Crystal record: AgBC4PN3 (R3m)

AgBC4PN3 was derived from AgBC4N4 (P-43m) by replacing 25% of the N by P in an ordered pattern.

Structure relaxed by r2SCAN in our DFT code. Also run on that structure: the hybrid HSE06 (our DFT code). Relaxed separately: PBEsol (our DFT code).

Computing times, on virtual CPUs of a shared AMD EPYC server
Method | k-points | One run
r2SCAN (our DFT code) | 4×4×4 | 34 s on 1 CPU
PBEsol (our DFT code) | 4×4×4 | 17 s on 1 CPU
HSE06 (our DFT code) | 3×3×3 | 50 s on 1 CPU
HSE06+BSE (VASP) | 4×4×4 | not given
One run is the wall time to compute the 10-atom cell from scratch, at fixed geometry with those k-points, plus any analysis of its bands, orbitals and charges, which differs between methods. The time of a method with +BSE in its name includes its semilocal bands and screening, but not the run whose gap it borrows.

The formation energy's elemental references include diamond-cubic C and orthorhombic P.

The crystal is trigonal (R3m). Its primitive cell in extended XYZ format, in Å:
10
Lattice="5.8908 0.2069 0.2069 0.2069 5.8908 0.2069 0.2069 0.2069 5.8908" pbc="T T T"
B 3.168 3.168 3.168
C 2.261 2.261 2.261
C 2.268 4.095 4.095
C 4.095 4.095 2.268
C 4.095 2.268 4.095
P 1.372 1.372 1.372
N 1.591 4.753 4.753
N 4.753 4.753 1.591
N 4.753 1.591 4.753
Ag 0.015 0.015 0.015

Ag has 3 N at 2.25 and 1 P at 2.35 Å; B has 4 C at 1.57 to 1.59 Å.

Property | Method and value
Band gap (eV) | r2SCAN gives 4.02, HSE06 gives 4.96, PBEsol gives 3.67
Formation energy (eV/atom) | r2SCAN gives 0.405, PBEsol gives 0.509
Volume per atom (Å³) | r2SCAN gives 20.37, PBEsol gives 19.96
Mean static permittivity | r2SCAN gives 3.3, PBEsol gives 3.3
Bulk modulus (GPa) | PBEsol gives 42
Harmonic-mean electron mass (m_e) | r2SCAN gives 3.141

In r2SCAN the gap is indirect; the valence edge is mainly C p and Ag d; the conduction edge is mainly P p and C p. Excitons were added by the Bethe-Salpeter equation (HSE06+BSE, in VASP), on PBEsol bands moved rigidly to the gap of HSE06. In tests, such excitons' binding energies lay up to 35% above those of published calculations. The ions are held still. In a polar crystal their screening weakens the real binding, at times severalfold if it is well under 1 eV. HSE06's gap is often 1 to 3 eV too narrow in a wide-gap crystal, and about 1 eV in a thin film, which puts the excitons too low by as much, and an index up to 15% too high. In HSE06+BSE, the lowest direct exciton's binding energy is 2.81 eV and the lowest bright exciton's energy is 3.47 eV. The binding energy counts from the smallest direct gap, and that exciton is dark or weak.

At 0 K, r2SCAN finds no imaginary vibration at the zone centre, though the machine-learned potential PET-OMAD-S finds a vibration that is very soft or unstable. In r2SCAN it is unstable against its elements.